Relaxed structures: Cd2SSe

One point defect at a time was put into Cd2SSe: Cd vacancy (next to 3 S and 1 Se); Cd vacancy (next to 4 S). The perfect cell has 32 atoms. Its lattice was held, and the atoms relaxed.

A neutral Cd vacancy (next to 3 S and 1 Se) in Cd2SSe (P3m1), 32-atom cell, relaxed in r2SCAN (VASP):
{"group": "P3m1", "cell": {"a": 8.508, "c": 13.864}, "sites": [["Cd", "1a", 0, 0, 0.2473], ["Cd", "1a", 0, 0, 0.7529], ["Cd", "1b", "1/3", "2/3", 0.5137], ["Cd", "3d", 0.0006, 0.5003, 0.7572], ["Cd", "3d", 0.0169, 0.5084, 0.2475], ["Cd", "3d", 0.3334, 0.1667, 0.5118], ["Cd", "3d", 0.3401, 0.17, 0.9868], ["S", "1a", 0, 0, 0.9374], ["S", "1b", "1/3", "2/3", 0.6956], ["S", "3d", 0.0008, 0.5004, 0.9381], ["S", "3d", 0.3339, 0.1669, 0.6949], ["Se", "1a", 0, 0, 0.4404], ["Se", "1b", "1/3", "2/3", 0.1615], ["Se", "3d", 0.0011, 0.5006, 0.4402], ["Se", "3d", 0.3361, 0.1681, 0.1826]]}

A neutral Cd vacancy (next to 3 S and 1 Se) in Cd2SSe (P3m1), 32-atom cell, relaxed in PBEsol (GPAW):
{"group": "P3m1", "cell": {"a": 8.41, "c": 13.723}, "sites": [["Cd", "1a", 0, 0, 0.5145], ["Cd", "1c", "2/3", "1/3", 0.247], ["Cd", "1c", "2/3", "1/3", 0.7532], ["Cd", "3d", 0.0002, 0.5001, 0.5121], ["Cd", "3d", 0.0078, 0.5039, 0.9863], ["Cd", "3d", 0.1575, 0.315, 0.2472], ["Cd", "3d", 0.1665, 0.3329, 0.7581], ["S", "1a", 0, 0, 0.6962], ["S", "1c", "2/3", "1/3", 0.9377], ["S", "3d", 0.0008, 0.5004, 0.6951], ["S", "3d", 0.1648, 0.3296, 0.939], ["Se", "1a", 0, 0, 0.1583], ["Se", "1c", "2/3", "1/3", 0.44], ["Se", "3d", 0.0032, 0.5016, 0.1822], ["Se", "3d", 0.1659, 0.3318, 0.4398]]}

A neutral Cd vacancy (next to 4 S) in Cd2SSe (P3m1), 32-atom cell, spin-polarized, relaxed in r2SCAN (VASP):
{"group": "P3m1", "cell": {"a": 8.508, "c": 13.864}, "sites": [["Cd", "1a", 0, 0, 0.251], ["Cd", "1b", "1/3", "2/3", 0.5121], ["Cd", "1b", "1/3", "2/3", 0.987], ["Cd", "3d", 0.3287, 0.1644, 0.9842], ["Cd", "3d", 0.3322, 0.1661, 0.5178], ["Cd", "3d", 0.5002, 0.0004, 0.2505], ["Cd", "3d", 0.502, 0.004, 0.7482], ["S", "1a", 0, 0, 0.9317], ["S", "1b", "1/3", "2/3", 0.6952], ["S", "3d", 0.3348, 0.1674, 0.6975], ["S", "3d", 0.5, 0, 0.9345], ["Se", "1a", 0, 0, 0.4422], ["Se", "1b", "1/3", "2/3", 0.1816], ["Se", "3d", 0.3326, 0.1663, 0.1802], ["Se", "3d", 0.5009, 0.0019, 0.4422]]}
